Relaxed structures: Al7P6As

One point defect at a time was put into Al7P6As: Al vacancy (site 2 of 4); P vacancy (site 1 of 3); Al-on-P antisite (site 2 of 3). The perfect cell has 28 atoms. Its lattice was held, and the atoms relaxed.

Al7P6As (Imm2), relaxed in PBEsol:
{"group": "Imm2", "cell": {"a": 3.891, "b": 27.221, "c": 5.495}, "sites": [["Al", "2b", 0, 0.5, 0.9863], ["Al", "4d", 0, 0.0739, 0.0028], ["Al", "4d", 0, 0.2149, 0.002], ["Al", "4d", 0, 0.3566, 0.0023], ["As", "2a", 0, 0, 0.7504], ["P", "4d", 0, 0.1443, 0.7498], ["P", "4d", 0, 0.2857, 0.7504], ["P", "4d", 0, 0.4272, 0.7494]]}

A neutral Al vacancy (site 2 of 4) in Al7P6As (Imm2), 28-atom cell, spin-polarized, relaxed in PBEsol:
27
Lattice="3.8907 0 -5.4945 3.8907 0 5.4945 -1.9453 -13.6105 -2.7473" pbc="T T T"
Al 3.9 -9.714 -5.469
P 1.943 -5.847 -4.189
P 1.94 -9.689 -4.121
Al 1.946 -3.906 -2.85
Al 1.942 -7.743 -2.753
Al 1.934 -11.61 -2.73
Al 5.846 -11.578 -2.717
Al 5.838 -7.643 -2.716
P 3.885 -11.621 -1.375
P 0.02 -7.768 -1.356
P 3.87 -7.751 -1.364
P 0.075 -3.928 -1.422
P 3.824 -3.931 -1.431
As 3.87 -0.028 -1.362
P 0.005 -11.678 -1.338
Al 3.88 -9.688 0.015
Al 0.054 -5.811 0.016
Al 3.836 -5.804 0.012
Al 0.053 -2.058 0.02
Al 3.839 -2.069 0.015
P 5.835 -1.969 1.299
P 1.95 -9.628 1.408
P 1.946 -5.636 1.478
P 1.948 -2.185 1.472
Al 1.948 -0.119 2.676
Al 5.833 -0.015 2.651
As 3.91 -0.006 4.142

A neutral P vacancy (site 1 of 3) in Al7P6As (Imm2), 28-atom cell, spin-polarized, relaxed in PBEsol:
27
Lattice="3.8907 0 -5.4945 3.8907 0 5.4945 -1.9453 -13.6105 -2.7473" pbc="T T T"
Al 3.779 -5.833 -5.548
Al 3.959 -2.171 -5.293
P 1.99 -9.69 -4.153
P 1.885 -5.796 -4.099
Al 2.061 -11.646 -2.816
Al 1.931 -7.755 -2.756
Al 5.785 -7.718 -2.755
Al 5.538 -3.681 -2.827
Al 2.077 -0.006 -2.762
Al 1.824 -3.868 -2.679
As 4.161 -0.051 -1.51
P 0.122 -11.774 -1.42
P 3.945 -11.639 -1.362
P -0.03 -7.808 -1.399
P 3.856 -7.721 -1.349
P 3.715 -3.76 -1.231
Al 0.043 -9.788 -0.036
Al 3.909 -9.691 0.006
Al 3.813 -5.771 0.042
Al 3.795 -1.789 0.198
P 1.96 -9.698 1.382
P 1.817 -5.722 1.371
P 5.827 -1.966 1.419
Al 2.272 -0.33 2.44
Al 2.007 -11.653 2.772
P 3.68 -3.877 4.045
As 4.037 -0.143 4.225

A neutral P vacancy (site 1 of 3) in Al7P6As (Imm2), 28-atom cell, spin-polarized, relaxed in r2SCAN:
27
Lattice="3.8953 0 -5.5034 3.8953 0 5.5034 -1.9476 -13.6293 -2.7517" pbc="T T T"
Al 3.788 -5.846 -5.548
Al 3.926 -2.155 -5.334
P 1.991 -9.702 -4.158
P 1.887 -5.809 -4.106
Al 2.062 -11.655 -2.817
Al 1.934 -7.768 -2.759
Al 5.796 -7.743 -2.756
Al 5.562 -3.737 -2.81
Al 2.072 -0.003 -2.769
Al 1.837 -3.878 -2.688
As 4.143 -0.04 -1.505
P 0.119 -11.763 -1.425
P 3.952 -11.655 -1.367
P -0.028 -7.813 -1.4
P 3.863 -7.738 -1.353
P 3.726 -3.778 -1.236
Al 0.042 -9.788 -0.032
Al 3.915 -9.707 0.005
Al 3.819 -5.787 0.041
Al 3.816 -1.792 0.188
P 1.964 -9.715 1.381
P 1.826 -5.756 1.373
P 5.833 -1.969 1.427
Al 2.256 -0.285 2.458
Al 2.011 -11.666 2.775
P 3.704 -3.893 4.058
As 4.035 -0.125 4.22

A neutral Al-on-P antisite (site 2 of 3) in Al7P6As (Imm2), 28-atom cell, spin-polarized, relaxed in PBEsol:
28
Lattice="3.8907 0 -5.4945 3.8907 0 5.4945 -1.9453 -13.6105 -2.7473" pbc="T T T"
Al 3.888 -9.784 -5.458
Al 3.895 -1.809 -5.48
Al 3.884 -6.06 -5.427
As 1.946 -13.602 -4.117
P 1.944 -9.698 -4.112
P 1.934 -5.881 -4.097
Al 2.071 -3.885 -2.845
Al 5.711 -3.894 -2.84
Al 1.943 -11.6 -2.72
Al 5.839 -11.529 -2.723
Al 1.937 -7.79 -2.707
Al 5.842 -7.765 -2.708
P -0.005 -11.662 -1.384
P 3.896 -11.604 -1.381
P -0.004 -7.911 -1.369
P 3.891 -7.782 -1.363
Al 0.003 -3.968 -1.335
P 3.891 -3.927 -1.34
Al 3.901 -13.574 -0.078
Al 3.892 -9.7 0.026
Al 3.89 -5.87 0.021
Al 3.893 -1.992 0.014
As 1.948 -13.482 1.336
P 1.941 -1.944 1.35
P 1.944 -9.65 1.369
P 1.95 -5.872 1.387
P 5.846 -1.924 1.35
Al 1.938 0 2.677

A neutral Al-on-P antisite (site 2 of 3) in Al7P6As (Imm2), 28-atom cell, spin-polarized, relaxed in r2SCAN:
28
Lattice="3.8953 0 -5.5034 3.8953 0 5.5034 -1.9476 -13.6293 -2.7517" pbc="T T T"
Al 3.88 -9.787 -5.457
Al 3.838 -6.037 -5.386
As 1.957 -13.617 -4.136
P 1.934 -9.708 -4.104
P 1.888 -5.886 -4.056
Al 5.725 -3.912 -2.855
Al 2.055 -3.843 -2.851
Al 1.946 -11.618 -2.728
Al 1.909 -7.801 -2.682
Al 5.843 -7.792 -2.703
P -0.002 -11.673 -1.381
P 3.909 -11.618 -1.396
P 3.884 -7.793 -1.362
P 3.896 -3.93 -1.358
P -0.028 -7.899 -1.332
Al 0.005 -4.02 -1.346
Al 0.003 -13.627 -0.077
Al 3.93 -13.591 -0.104
Al 3.895 -9.713 0.024
Al 3.879 -5.876 0.023
Al 3.92 -1.993 -0.011
Al 0.057 -1.801 0.006
As 1.975 -13.52 1.311
P 1.975 -1.95 1.347
P 5.892 -1.916 1.304
P 1.945 -9.682 1.374
P 1.94 -5.899 1.396
Al 1.961 -11.567 2.765
